Relaxed structures: GeSi7

In GeSi7, every Ge atom was replaced by C or Sn. Each began in the structure of GeSi7, and the atoms and the lattice relaxed within its symmetry.

GeSi7 (Amm2), relaxed in LDA (GPAW):
{"group": "Amm2", "cell": {"a": 3.842, "b": 7.682, "c": 10.862}, "sites": [["Ge", "2a", 0, 0, 0.625], ["Si", "2a", 0, 0, 0.125], ["Si", "2b", 0.5, 0, 0.2499], ["Si", "2b", 0.5, 0, 0.7528], ["Si", "4d", 0, 0.2471, 0.9986], ["Si", "4e", 0.5, 0.2499, 0.375]]}

CSi7 (Amm2), relaxed in LDA (GPAW):
{"group": "Amm2", "cell": {"a": 3.609, "b": 7.319, "c": 10.311}, "sites": [["C", "2a", 0, 0, 0.6241], ["Si", "2a", 0, 0, 0.1194], ["Si", "2b", 0.5, 0, 0.2501], ["Si", "2b", 0.5, 0, 0.7283], ["Si", "4d", 0, 0.22, 0.5134], ["Si", "4e", 0.5, 0.2493, 0.8757]]}

SnSi7 (Amm2), relaxed in LDA (GPAW):
{"group": "Amm2", "cell": {"a": 3.911, "b": 7.836, "c": 11.089}, "sites": [["Si", "2a", 0, 0, 0.1243], ["Si", "2b", 0.5, 0, 0.2492], ["Si", "2b", 0.5, 0, 0.7632], ["Si", "4d", 0, 0.2379, 0.9941], ["Si", "4e", 0.5, 0.2498, 0.3752], ["Sn", "2a", 0, 0, 0.6246]]}

SnSi7 (Amm2), held on the lattice of GeSi7, relaxed in LDA (GPAW):
{"group": "Amm2", "cell": {"a": 3.846, "b": 7.683, "c": 10.85}, "sites": [["Si", "2a", 0, 0, 0.1247], ["Si", "2b", 0.5, 0, 0.2488], ["Si", "2b", 0.5, 0, 0.764], ["Si", "4d", 0, 0.2375, 0.9937], ["Si", "4e", 0.5, 0.2484, 0.3753], ["Sn", "2a", 0, 0, 0.6246]]}
